Computed properties of Ba2Sb (Fm-3m)

This crystal was built from Ba2As (Fm-3m) by replacing As by Sb.

Structure relaxed by r2SCAN in our DFT code. Relaxed separately: the hybrid HSE06 (our DFT code).

Computing times, on virtual CPUs of a shared AMD EPYC server
Method | k-points | One run
r2SCAN (our DFT code) | 8×8×8 | 24 s on 1 CPU
r2SCAN+D3(BJ) (our DFT code) | 8×8×8 | 10 s on 1 CPU
r2SCAN-L (VASP) | 8×8×8 | not given
HSE06 (our DFT code) | 7×7×7 | 27 s on 4 CPUs
HISS+SOC (our DFT code) | 7×7×7 | 84 s on 12 CPUs
One run is the wall time to compute the 3-atom cell from scratch, at fixed geometry with those k-points, plus any analysis of its bands, orbitals and charges, which differs between methods.

The plasma energy is the unscreened one, from the bands' slopes on the Fermi surface, which was sampled on a fine grid of its own, and not on the k-mesh. It is not the plasmon's energy, which is shifted by transitions between bands. Among metals that have been measured, Drude fits to optical data mostly come within 10% of such values for simple and noble metals. They are up to about 40% lower for transition metals and their compounds, and lower still for strongly correlated ones. The resistivity is only the part that phonons cause in a perfect, ordered crystal, by the Boltzmann equation with harmonic phonons and no thermal expansion. ABINIT's is scaled to our DFT code's PBEsol plasma energy. In tests, half of 74 compounds measured 1.1 to 2 times r2SCAN's value, or 1.2 to 2.1 times PBEsol's, in part from their defects. A quarter measured more, carbides often several times as much, and a few about a third less than was computed. HSE06 tends to make a metal's bands too wide and its moments too large, so a GGA is often nearer to measurement.

data_Ba2Sb
_symmetry_space_group_name_H-M 'Fm-3m'
_symmetry_Int_Tables_number 225
_cell_length_a 8.251
_cell_length_b 8.251
_cell_length_c 8.251
_cell_angle_alpha 90
_cell_angle_beta 90
_cell_angle_gamma 90
loop_
_atom_site_label
_atom_site_fract_x
_atom_site_fract_y
_atom_site_fract_z
Sb1 0 0 0
Ba1 0.25 0.25 0.25

At 0 K, r2SCAN finds no imaginary vibration in a supercell of 24 atoms.

Method | Formation energy (eV/atom) | Volume per atom (Å³) | Resistivity from phonons at 300 K (mean over directions), in μΩ cm | Drude plasma energy (mean over directions), in eV
r2SCAN | −1.074 | 46.81 | 50.8 | 2.49
HSE06 | −1.010 | 46.51 | n/a | n/a

It has no band gap in r2SCAN, and the states at the Fermi level are mainly Ba d. It has none in HSE06 or HISS+SOC either. In ABINIT, PBEsol gives a resistivity from phonons at 300 K (mean over directions) of 56.5 μΩ cm (while in our DFT code it gives 62.7 μΩ cm). Local-orbital LDA in the program SIESTA disagrees on the Drude plasma energy (mean over directions), giving 3.30 eV.